Ti4MoCN4 (R3m)

Ti4MoCN4 was derived from Ti4VCN4 (R3m; itself made from TiN by substitution) by replacing V by Mo.

Method
VASP relaxed the cell in PBE, with PBE PAW potentials (C, N, Ti_sv, Mo_sv), a 520 eV cutoff, Gaussian smearing of 0.1 eV. A copy was also relaxed with the machine-learned potential PET-OMat-S.

Computing times, on virtual CPUs of a shared server
Method | k-points | One run
PBE (VASP) | 12×12×12 | 3.3 min on 4 CPUs
SCAN (VASP) | 12×12×12 | 2.7 min on 16 CPUs
PET-OMat-S | n/a | under 1 s on 1 CPU
One run is the wall time to compute the 10-atom cell from scratch, at fixed geometry with those k-points, plus any analysis of its bands, orbitals and charges, which differs between methods.

A machine-learned potential finds that this structure, once disturbed, distorts and gains at least 10 meV per atom. The density of states is a broadened average over interpolated bands, and can be 20% or more from the value at the Fermi level itself. The formation energy's elemental references include diamond-cubic C.

Properties
Property | PBE | PET-OMat-S
Formation energy (eV/atom) | −1.336 | −1.366
Volume per atom (Å³) | 9.79 | 9.82
Bulk modulus (GPa) | n/a | 273
Density of states at E_F (states/eV per atom) | 0.43 | n/a

It has no band gap in PBE, and the states at the Fermi level are mainly Ti d and Mo d. The tight-binding model GFN1-xTB has no result, as it relaxes the crystal to another structure.

Stability
At 0 K, PET-OMat-S finds it unstable, with imaginary vibration in a supercell of 40 atoms (down to 222i cm⁻¹).

Structure
The crystal is trigonal (R3m). Its primitive cell in JSON:
{"lattice_angstrom": [[0.0, -1.5078, -2.6116], [0.0, -3.0157, 0.0], [-12.436, 1.5078, 0.8705]], "species": ["C", "N", "N", "N", "N", "Ti", "Ti", "Ti", "Ti", "Mo"], "fractional": [[0.8988, 0.8988, 0.6965], [0.3032, 0.3032, 0.9095], [0.4988, 0.4988, 0.4965], [0.0999, 0.0999, 0.2997], [0.7007, 0.7007, 0.1022], [0.0014, 0.0014, 0.0042], [0.1996, 0.1996, 0.5988], [0.7989, 0.7989, 0.3966], [0.4004, 0.4004, 0.2011], [0.5983, 0.5983, 0.7949]]}